Relaxed structures: Si7Ge6Sn

One point defect at a time was put into Si7Ge6Sn: Si vacancy (site 7 of 7); H interstitial. The perfect cell has 42 atoms. Its lattice was held, and the atoms relaxed.

Si7Ge6Sn (Cm), relaxed in PBEsol (VASP):
{"group": "Cm", "cell": {"a": 6.866, "b": 3.964, "c": 22.794, "beta": 95.76}, "sites": [["Ge", "2a", 0.1082, 0, 0.3242], ["Ge", "2a", 0.247, 0, 0.7409], ["Ge", "2a", 0.3585, 0, 0.0756], ["Ge", "2a", 0.3948, 0, 0.1841], ["Ge", "2a", 0.426, 0.5, 0.778], ["Ge", "2a", 0.4989, 0, 0.4966], ["Si", "2a", 0.0342, 0.5, 0.6028], ["Si", "2a", 0.0728, 0, 0.2184], ["Si", "2a", 0.1461, 0.5, 0.9384], ["Si", "2a", 0.1804, 0.5, 0.0413], ["Si", "2a", 0.2116, 0, 0.635], ["Si", "2a", 0.2864, 0.5, 0.3588], ["Si", "2a", 0.3207, 0.5, 0.4621], ["Sn", "2a", 0.4645, 0.5, 0.8938]]}

A neutral H interstitial in Si7Ge6Sn (Cm), 42-atom cell, relaxed in PBEsol (VASP):
43
Lattice="-5.9462 3.433 0 5.9462 3.433 0 -1.9821 -1.1443 -22.6792" pbc="T T T"
Si -2.172 3.494 -21.801
Si 1.834 3.569 -21.801
Si -0.205 0.118 -21.658
Ge 1.829 1.263 -21.01
Ge -0.179 4.651 -21.008
Ge -2.173 1.256 -20.932
Ge -2.068 1.196 -18.489
Ge 1.917 1.197 -18.548
Ge -0.079 4.608 -18.547
Si -4.049 2.337 -17.761
Si -0.062 2.326 -17.76
Si 3.9 2.327 -17.76
Ge -4.007 2.311 -15.367
Ge -0.027 2.306 -15.367
Ge 3.936 2.308 -15.367
Si -0.028 0.018 -14.581
Si -2.009 3.446 -14.605
Si 1.958 3.45 -14.592
Si -1.968 3.426 -12.269
Si 1.996 3.429 -12.252
Si -5.934 3.429 -12.244
Ge -1.964 1.142 -11.477
Ge -3.937 4.566 -11.482
Ge 0.014 4.565 -11.482
Si -1.921 1.118 -9.077
Si -3.889 4.536 -9.079
Si 0.054 4.537 -9.08
Si -3.91 2.24 -8.355
Si 0.086 2.24 -8.366
Si -1.911 5.7 -8.354
Ge -3.874 2.2 -5.958
Ge 0.165 2.196 -5.975
Ge -1.856 5.694 -5.957
Ge -1.846 3.358 -5.285
Ge -5.809 3.367 -5.05
Ge 2.109 3.352 -5.053
Sn -1.841 3.348 -2.698
Sn 2.123 3.274 -2.393
Sn -5.744 3.384 -2.391
Si -1.858 1.138 -1.45
Si 0.065 4.466 -1.449
Si -3.69 4.413 -1.232
H -2.53 3.722 -0.32
